Computed properties of NiCu2In (P4/mmm)

This crystal was built from NiCu2Al (P4/mmm) by replacing Al by In.

Method
Structure relaxed by r2SCAN in our DFT code. Relaxed separately: PBEsol (our DFT code).

Computing times, on virtual CPUs of a shared AMD EPYC server
Method | k-points | One run
r2SCAN (our DFT code) | 10×10×10 | 31 s on 1 CPU
PBEsol (our DFT code) | 10×10×10 | 28 s on 1 CPU
TM (VASP) | 10×10×10 | not given
r2SCAN+rVV10 (our DFT code) | 10×10×10 | 21 s on 1 CPU
HSE06 (our DFT code) | 8×8×8 | 34 s on 4 CPUs
HISS (our DFT code) | 8×8×8 | 33 s on 4 CPUs
PBEsol+DMFT (w2dynamics) | 18×18×16 | not given
One run is the wall time to compute the 4-atom cell from scratch, at fixed geometry with those k-points, plus any analysis of its bands, orbitals and charges, which differs between methods. DMFT's k-points and times are for primitive cells, which can have fewer atoms, and one run covers its bands and all the iterations of its loop.

The properties listed below are for a state with no moment on Ni. The plasma energy is the unscreened one, from the bands' slopes on the Fermi surface, which was sampled on a fine grid of its own, and not on the k-mesh. It is not the plasmon's energy, which is shifted by transitions between bands. Among metals that have been measured, Drude fits to optical data mostly come within 10% of such values for simple and noble metals. They are up to about 40% lower for transition metals and their compounds, and lower still for strongly correlated ones. The mean over directions is a root mean square. The resistivity is only the part that phonons cause in a perfect, ordered crystal, by the Boltzmann equation with harmonic phonons and no thermal expansion. In tests, half of 74 compounds measured 1.1 to 2 times r2SCAN's value, or 1.2 to 2.1 times PBEsol's, in part from their defects. A quarter measured more, carbides often several times as much, and a few about a third less than was computed. The mean over directions is the inverse of the mean conductivity, and is near a polycrystal's value.

Structure
The crystal is tetragonal (P4/mmm). Its primitive cell in POSCAR format:
NiCu2In
1.0
3.7048 0 0
0 3.7048 0
0 0 3.8888
In Ni Cu
1 1 2
Direct
0.5 0.5 0
0 0 0
0 0.5 0.5
0.5 0 0.5

Properties
Property | r2SCAN | PBEsol
Formation energy (eV/atom) | −0.017 | −0.029
Volume per atom (Å³) | 13.34 | 13.16
Resistivity from phonons at 300 K (mean over directions), in μΩ cm | 7.88 | 7.63
Drude plasma energy (mean over directions), in eV | 6.69 | 6.59

It has no band gap in r2SCAN. It has none in HSE06 or HISS either. Dynamical mean-field theory (PBEsol+DMFT in w2dynamics; U = 8.5 eV and J = 0.93 eV on Ni d) describes the paramagnet at 600 K. Such results depend on U and J. The paramagnet is a Fermi liquid. It has a mass enhancement of 1.2 and no large unscreened d moment.

Stability
At 0 K, r2SCAN finds no imaginary vibration in a supercell of 256 atoms.